Crystal record: AuInOSe (P4mm)

AuInOSe was modelled from AuInSSe (Pm; itself made from SnS by substitution) by replacing S by O.

Structure relaxed by PBEsol in the program VASP.

Computing times, on virtual CPUs of a shared Intel Xeon server
Method | k-points | One run
PBEsol (VASP) | 10×10×4 | 3.3 min on 1 CPU
r2SCAN (VASP) | 10×10×4 | 5.6 min on 2 CPUs
One run is the wall time to compute the 8-atom cell from scratch, at fixed geometry with those k-points, plus any analysis of its bands, orbitals and charges, which differs between methods.

A machine-learned potential finds that this structure, once disturbed, distorts and gains at least 192 meV per atom. The density of states is a broadened average over interpolated bands, and can be 20% or more from the value at the Fermi level itself.

The crystal is tetragonal (P4mm). Its primitive cell in POSCAR format:
AuInOSe
1.0
3.8172 0 0.0001
0 3.8172 0
-0.0004 0 9.9052
O Se In Au
2 2 2 2
Direct
0.25 0.5 0.3926
0.75 0 0.6184
0.75 0 0.147
0.25 0.5 0.8703
0.25 0.5 0.5934
0.75 0 0.8369
0.75 0 0.3932
0.25 0.5 0.1483

Property | PBEsol
Formation energy (eV/atom) | −0.241
Volume per atom (Å³) | 18.04
Density of states at E_F (states/eV per atom) | 0.36

It has no band gap in PBEsol. The machine-learned potential SevenNet-0 has no result, as it relaxes the crystal to another structure.